Relaxed structures: NbWSSe3

The amount of Cl in NbWSSe3 was varied, by putting it in place of one Se atom (site 1 of 6) in cells of 24 and 12 atoms. In each cell the atoms and the lattice relaxed.

Cl substituting for Se (site 1 of 6) in NbWSSe3 (Pm), 8.33% Cl, relaxed in PBE+D3(BJ) (VASP):
24
Lattice="0 -6.6082 0 5.7398 -3.3041 -0.0045 -0.01 3.3041 12.4577" pbc="T T T"
Se 4.765 -8.26 1.525
Se 1.933 -6.608 1.487
Se 4.765 -4.956 1.524
Se 1.933 -3.304 1.487
W 3.804 -6.608 3.213
Nb 0.984 -4.956 3.223
W 3.804 -3.305 3.213
Nb 0.984 -1.652 3.223
S 4.754 -4.956 4.709
S 1.946 -3.305 4.748
S 4.754 -1.652 4.709
S 1.946 0.001 4.748
Se 3.83 -6.613 7.624
Se 0.925 -4.956 7.622
Se 3.83 -3.3 7.624
Se 0.937 -1.652 7.589
W 4.797 -4.956 9.307
Nb 1.895 -3.274 9.312
W 4.759 -1.652 9.303
Nb 1.895 -0.03 9.312
Cl 0.915 1.652 10.901
Se 3.84 -3.31 10.996
Se 0.924 -1.652 11.043
Se 3.84 0.005 10.996

Cl substituting for Se (site 1 of 6) in NbWSSe3 (Pm), 16.7% Cl, relaxed in PBE+D3(BJ) (VASP):
12
Lattice="0 -3.2926 0 -5.7134 0 0.0091 0.02 0 -12.4879" pbc="T T T"
Se -0.961 -1.646 -10.952
Se -3.783 0 -10.989
W -1.917 0 -9.259
Nb -4.724 -1.646 -9.245
S -0.971 -1.646 -7.759
S -3.767 0 -7.716
Se -4.761 -1.646 -4.852
Se -1.888 0 -4.835
W -0.943 -1.646 -3.149
Nb -3.798 0 -3.142
Cl -4.783 -1.646 -1.53
Se -1.866 0 -1.444
